Relaxed structures: Ta5VPt2

In Ta5VPt2, one Pt atom in 8 was replaced by Ni or Cu. All runs used one cell of 32 atoms, in which the atoms and the lattice relaxed.

Ni substituting for Pt in Ta5VPt2 (P-4m2), 1 in 8, spin-polarized, relaxed in r2SCAN:
{"group": "Imm2", "cell": {"a": 10.245, "b": 10.252, "c": 10.12}, "sites": [["Ni", "2a", 0, 0, 0.6268], ["Pt", "2a", 0, 0, 0.1242], ["Pt", "2b", 0, 0.5, 0.1238], ["Pt", "2b", 0, 0.5, 0.6238], ["Pt", "8e", 0.2485, 0.2492, 0.8752], ["Ta", "4c", 0.1247, 0, 0.8691], ["Ta", "4c", 0.1248, 0.5, 0.8724], ["Ta", "4c", 0.1249, 0.5, 0.3731], ["Ta", "4c", 0.125, 0, 0.3772], ["Ta", "4d", 0, 0.245, 0.5002], ["Ta", "4d", 0, 0.2506, 0.0006], ["Ta", "8e", 0.245, 0.1248, 0.6264], ["Ta", "8e", 0.249, 0.1247, 0.1274], ["V", "4d", 0, 0.2471, 0.75], ["V", "4d", 0, 0.2517, 0.25]]}

Ni substituting for Pt in Ta5VPt2 (P-4m2), 1 in 8, spin-polarized, relaxed in PBEsol:
{"group": "Imm2", "cell": {"a": 10.186, "b": 10.197, "c": 10.037}, "sites": [["Ni", "2a", 0, 0, 0.626], ["Pt", "2a", 0, 0, 0.1253], ["Pt", "2b", 0, 0.5, 0.1256], ["Pt", "2b", 0, 0.5, 0.6249], ["Pt", "8e", 0.2493, 0.2493, 0.8744], ["Ta", "4c", 0.1246, 0, 0.8692], ["Ta", "4c", 0.1248, 0, 0.3774], ["Ta", "4c", 0.1249, 0.5, 0.8726], ["Ta", "4c", 0.125, 0.5, 0.374], ["Ta", "4d", 0, 0.2457, 0.5003], ["Ta", "4d", 0, 0.2511, 0.0006], ["Ta", "8e", 0.2452, 0.1248, 0.6261], ["Ta", "8e", 0.2487, 0.1248, 0.1269], ["V", "4d", 0, 0.2466, 0.7502], ["V", "4d", 0, 0.2513, 0.2502]]}

Cu substituting for Pt in Ta5VPt2 (P-4m2), 1 in 8, spin-polarized, relaxed in r2SCAN:
{"group": "Imm2", "cell": {"a": 10.254, "b": 10.256, "c": 10.127}, "sites": [["Cu", "2a", 0, 0, 0.6277], ["Pt", "2a", 0, 0, 0.1246], ["Pt", "2b", 0, 0.5, 0.1245], ["Pt", "2b", 0, 0.5, 0.6241], ["Pt", "8e", 0.2482, 0.2487, 0.8744], ["Ta", "4c", 0.1246, 0.5, 0.8722], ["Ta", "4c", 0.1246, 0.5, 0.3738], ["Ta", "4c", 0.1255, 0, 0.8706], ["Ta", "4c", 0.1255, 0, 0.3773], ["Ta", "4d", 0, 0.245, 0.4992], ["Ta", "4d", 0, 0.251, 0.0007], ["Ta", "8e", 0.2459, 0.1251, 0.6258], ["Ta", "8e", 0.2487, 0.1246, 0.1275], ["V", "4d", 0, 0.2477, 0.7507], ["V", "4d", 0, 0.2517, 0.2496]]}

Cu substituting for Pt in Ta5VPt2 (P-4m2), 1 in 8, spin-polarized, relaxed in PBEsol:
{"group": "Imm2", "cell": {"a": 10.19, "b": 10.2, "c": 10.045}, "sites": [["Cu", "2a", 0, 0, 0.6265], ["Pt", "2a", 0, 0, 0.1254], ["Pt", "2b", 0, 0.5, 0.1256], ["Pt", "2b", 0, 0.5, 0.6252], ["Pt", "8e", 0.2491, 0.2494, 0.8741], ["Ta", "4c", 0.1248, 0.5, 0.3745], ["Ta", "4c", 0.1248, 0.5, 0.8721], ["Ta", "4c", 0.1253, 0, 0.8698], ["Ta", "4c", 0.1254, 0, 0.3773], ["Ta", "4d", 0, 0.2461, 0.4989], ["Ta", "4d", 0, 0.2516, 0.0008], ["Ta", "8e", 0.2457, 0.1255, 0.6261], ["Ta", "8e", 0.2482, 0.1247, 0.1269], ["V", "4d", 0, 0.2463, 0.7511], ["V", "4d", 0, 0.2522, 0.2496]]}
